Crystal record: HfZr5C2N4 (Pm)

HfZr5C2N4 was derived from Hf3CN2 (P21/m; itself made from HfN by substitution) by replacing 83.3% of the Hf by Zr in an ordered pattern.

How was it computed?
We optimised the atoms and lattice with plane-wave r2SCAN in VASP, keeping the symmetry. For comparison we relaxed it with PBEsol (VASP) and the machine-learned potential PET-OMat-S.

Computing times, on virtual CPUs of a shared Intel Xeon server
Method | k-points | One run
r2SCAN (VASP) | 6×10×4 | 3.2 min on 4 CPUs
PBEsol (VASP) | 6×10×4 | 3.5 min on 2 CPUs
PET-OMat-S | n/a | under 1 s on 1 CPU
One run is the wall time to compute the 12-atom cell from scratch, at fixed geometry with those k-points, plus any analysis of its bands, orbitals and charges, which differs between methods.

The formation energy's elemental references include diamond-cubic C. The density of states is a broadened average over interpolated bands, and can be 20% or more from the value at the Fermi level itself.

What does the calculation predict?
Property | r2SCAN | PBEsol | PET-OMat-S
Formation energy (eV/atom) | −1.739 | −1.669 | −1.565
Volume per atom (Å³) | 12.31 | 12.05 | 12.37
Bulk modulus (GPa) | n/a | n/a | 233
Density of states within 0.4 eV of E_F (states/eV per atom) | 0.27 | 0.28 | n/a

It has no band gap in r2SCAN, and the states at the Fermi level are mainly Zr d.

What is known of its stability?
At 0 K, PET-OMat-S finds no imaginary vibration in a supercell of 24 atoms.

Where are the atoms?
The crystal is monoclinic (Pm). Its primitive cell in POSCAR format:
HfZr5C2N4
1.0
5.6636 0 0.001
0 3.2653 0
-0.0032 0 7.9905
C N Zr Hf
2 4 5 1
Direct
0.5815 0.75 0.3326
0.4124 0.25 0.6656
0.2464 0.75 0.9982
0.0852 0.25 0.3338
0.9219 0.75 0.6683
0.7531 0.25 0.0017
0.5815 0.75 0.8316
0.4186 0.25 0.1679
0.0862 0.25 0.8319
0.9131 0.75 0.1682
0.7467 0.25 0.4996
0.2533 0.75 0.5006